Relaxed structures: Nb5Cu

Films of Nb5Cu were cut with (110) or (101) faces. Each has the bulk's composition, and bare surfaces. Indices refer to the conventional cell of the ordered crystal (P4/mmm). On the cubic axes of the simpler crystal in which Cu and Nb aren't told apart, (110) is of the type {110} and (101) is of the type {310}. The in-plane lattice was held at the bulk's, and all atoms relaxed.

The (110) surface of Nb5Cu (P4/mmm), 9.3 Å film, relaxed in r2SCAN:
24
Lattice="9.1839 0 0 0 4.7088 0 0 0 20.0059" pbc="T T F"
Cu 4.592 0 6.46
Nb 1.618 0 6.555
Nb 7.566 0 6.555
Nb 0 2.354 6.607
Nb 3.18 2.354 6.585
Nb 6.004 2.354 6.585
Nb 0 0 8.814
Nb 3.175 0 8.763
Nb 6.009 0 8.763
Nb 1.633 2.354 8.836
Nb 7.551 2.354 8.836
Cu 4.592 2.354 8.933
Cu 4.592 0 11.073
Nb 1.633 0 11.17
Nb 7.551 0 11.17
Nb 0 2.354 11.191
Nb 3.175 2.354 11.243
Nb 6.009 2.354 11.243
Nb 0 0 13.399
Nb 3.18 0 13.421
Nb 6.004 0 13.421
Nb 1.618 2.354 13.451
Cu 4.592 2.354 13.545
Nb 7.566 2.354 13.451

The (110) surface of Nb5Cu (P4/mmm), 9.3 Å film, relaxed in PBEsol:
24
Lattice="9.101 0 0 0 4.6707 0 0 0 20.0059" pbc="T T F"
Cu 4.55 0 6.481
Nb 1.602 0 6.575
Nb 7.499 0 6.575
Nb 0 2.335 6.637
Nb 3.14 2.335 6.604
Nb 5.961 2.335 6.604
Nb 0 0 8.826
Nb 3.148 0 8.777
Nb 5.953 0 8.777
Nb 1.621 2.335 8.844
Nb 7.48 2.335 8.844
Cu 4.55 2.335 8.929
Cu 4.55 0 11.077
Nb 1.621 0 11.161
Nb 7.48 0 11.161
Nb 0 2.335 11.18
Nb 3.148 2.335 11.229
Nb 5.953 2.335 11.229
Nb 0 0 13.369
Nb 3.14 0 13.401
Nb 5.961 0 13.401
Nb 1.602 2.335 13.431
Nb 7.499 2.335 13.431
Cu 4.55 2.335 13.525

The (101) surface of Nb5Cu (P4/mmm), 12.4 Å film, relaxed in r2SCAN:
24
Lattice="9.7689 0 0 0 3.3296 0 0 0 24.4665" pbc="T T F"
Nb 0.896 1.665 6.683
Nb 5.605 0 6.796
Nb 8.668 0 7.507
Cu 3.629 1.665 7.574
Nb 6.555 1.665 8.54
Nb 1.75 0 8.584
Nb 4.497 0 9.576
Nb 9.557 1.665 9.653
Cu 2.564 1.665 10.631
Nb 7.502 0 10.707
Nb 5.383 1.665 11.672
Nb 0.698 0 11.788
Nb 3.382 0 12.679
Nb 8.466 1.665 12.795
Nb 6.346 0 13.76
Cu 1.516 1.665 13.836
Nb 4.292 1.665 14.813
Nb 9.352 0 14.891
Nb 2.33 0 15.883
Nb 7.294 1.665 15.927
Cu 0.451 1.665 16.893
Nb 5.181 0 16.959
Nb 8.243 0 17.671
Nb 3.183 1.665 17.784

The (101) surface of Nb5Cu (P4/mmm), 12.4 Å film, relaxed in PBEsol:
24
Lattice="9.6817 0 0 0 3.3027 0 0 0 24.4665" pbc="T T F"
Nb 0.888 1.651 6.727
Nb 5.592 0 6.823
Nb 8.595 0 7.554
Cu 3.613 1.651 7.589
Nb 1.748 0 8.618
Nb 6.503 1.651 8.576
Nb 4.461 0 9.591
Nb 9.48 1.651 9.676
Cu 2.55 1.651 10.646
Nb 7.437 0 10.72
Nb 5.334 1.651 11.671
Nb 0.693 0 11.789
Nb 3.351 0 12.678
Nb 8.391 1.651 12.796
Nb 6.289 0 13.747
Cu 1.494 1.651 13.82
Nb 4.245 1.651 14.79
Nb 9.264 0 14.876
Nb 2.295 0 15.849
Nb 7.222 1.651 15.891
Nb 5.13 0 16.913
Cu 0.43 1.651 16.878
Nb 8.134 0 17.644
Nb 3.155 1.651 17.739
